Tetragonal CsCa4P2As from first principles

This crystal was derived from CsMg4P2As (P4/mmm) by replacing Mg by Cd, then replacing Cd by Ca.

r2SCAN: meta-GGA DFT (our DFT code), gave the structure
HSE06: hybrid DFT (our DFT code), relaxed for itself
PBEsol: plane-wave DFT (our DFT code), relaxed for itself
MACE-MPA-0: machine-learned potential, relaxed for itself

Computing times, on virtual CPUs of a shared AMD EPYC server
Method | k-points | One run
r2SCAN (our DFT code) | 9×9×4 | 86 s on 1 CPU
PBEsol (our DFT code) | 9×9×4 | 58 s on 1 CPU
MGGAC (VASP) | 9×9×4 | not given
r2SCAN+D3(BJ) (our DFT code) | 9×9×4 | 41 s on 1 CPU
HSE06 (our DFT code) | 9×9×4 | 35 s on 12 CPUs
MACE-MPA-0 | n/a | under 1 s on 1 CPU
One run is the wall time to compute the 8-atom cell from scratch, at fixed geometry with those k-points, plus any analysis of its bands, orbitals and charges, which differs between methods.

A machine-learned potential finds that this structure, once disturbed, distorts and gains at least 16 meV per atom. The formation energy's elemental references include orthorhombic P.

The crystal is tetragonal (P4/mmm). Its primitive cell in extended XYZ format, in Å:
8
Lattice="5.0109 0 0 0 5.0109 0 0 0 11.1914" pbc="T T T"
Ca 0 2.505 3.786
Ca 0 2.505 7.405
Ca 2.505 0 3.786
Ca 2.505 0 7.405
P 2.505 2.505 2.564
P 2.505 2.505 8.628
As 0 0 5.596
Cs 0 0 0

At 0 K, r2SCAN finds a vibration that is very soft or unstable.

Property | r2SCAN | HSE06 | PBEsol | MACE-MPA-0
Band gap (eV) | 1.00 | 1.30 | 0.56 | n/a
Formation energy (eV/atom) | −1.091 | −0.992 | −0.896 | −0.912
Volume per atom (Å³) | 35.13 | 35.48 | 33.81 | 34.13
Bulk modulus (GPa) | n/a | n/a | n/a | 21
Harmonic-mean electron mass (m_e) | 0.560 | 0.373 | 0.436 | n/a
Harmonic-mean hole mass (m_e) | 0.59 | 0.59 | 0.49 | n/a
Highest TO phonon at Γ (cm⁻¹) | 284 | 282 | 281 | 231

In r2SCAN the gap is indirect; the valence edge is mainly P p. MGGAC in the program VASP disagrees on the harmonic-mean electron mass, giving 0.736 m_e.